Relaxed structures: Sc2InGa2N5

In Sc2InGa2N5 at 1.5 GPa, every Ga atom was replaced by B or Al. Each began in the structure of Sc2InGa2N5, and the atoms and the lattice relaxed at 1.5 GPa within its symmetry.

Sc2InB2N5 (R3m), at 1.5 GPa, relaxed in r2SCAN (VASP):
{"group": "R3m", "cell": {"a": 2.841, "c": 49.915}, "sites": [["B", "3a", 0, 0, 0.5908], ["B", "3a", 0, 0, 0.988], ["In", "3a", 0, 0, 0.184], ["N", "3a", 0, 0, 0.0987], ["N", "3a", 0, 0, 0.3207], ["N", "3a", 0, 0, 0.4862], ["N", "3a", 0, 0, 0.7109], ["N", "3a", 0, 0, 0.9238], ["Sc", "3a", 0, 0, 0.4038], ["Sc", "3a", 0, 0, 0.793]]}

Sc2InB2N5 (R3m), at 1.5 GPa, relaxed in PBEsol (VASP):
{"group": "R3m", "cell": {"a": 2.826, "c": 49.185}, "sites": [["B", "3a", 0, 0, 0.5907], ["B", "3a", 0, 0, 0.9877], ["In", "3a", 0, 0, 0.1851], ["N", "3a", 0, 0, 0.0987], ["N", "3a", 0, 0, 0.3204], ["N", "3a", 0, 0, 0.4866], ["N", "3a", 0, 0, 0.7105], ["N", "3a", 0, 0, 0.9236], ["Sc", "3a", 0, 0, 0.4035], ["Sc", "3a", 0, 0, 0.7932]]}

Sc2InAl2N5 (R3m), at 1.5 GPa, relaxed in r2SCAN (VASP):
{"group": "R3m", "cell": {"a": 3.081, "c": 37.807}, "sites": [["Al", "3a", 0, 0, 0.0021], ["Al", "3a", 0, 0, 0.3963], ["In", "3a", 0, 0, 0.7968], ["N", "3a", 0, 0, 0.0919], ["N", "3a", 0, 0, 0.3057], ["N", "3a", 0, 0, 0.5003], ["N", "3a", 0, 0, 0.699], ["N", "3a", 0, 0, 0.9026], ["Sc", "3a", 0, 0, 0.2011], ["Sc", "3a", 0, 0, 0.6043]]}

Sc2InAl2N5 (R3m), at 1.5 GPa, relaxed in PBEsol (VASP):
{"group": "R3m", "cell": {"a": 3.073, "c": 37.653}, "sites": [["Al", "3a", 0, 0, 0.0017], ["Al", "3a", 0, 0, 0.3963], ["In", "3a", 0, 0, 0.7971], ["N", "3a", 0, 0, 0.092], ["N", "3a", 0, 0, 0.3053], ["N", "3a", 0, 0, 0.5008], ["N", "3a", 0, 0, 0.6989], ["N", "3a", 0, 0, 0.9026], ["Sc", "3a", 0, 0, 0.2012], ["Sc", "3a", 0, 0, 0.6041]]}
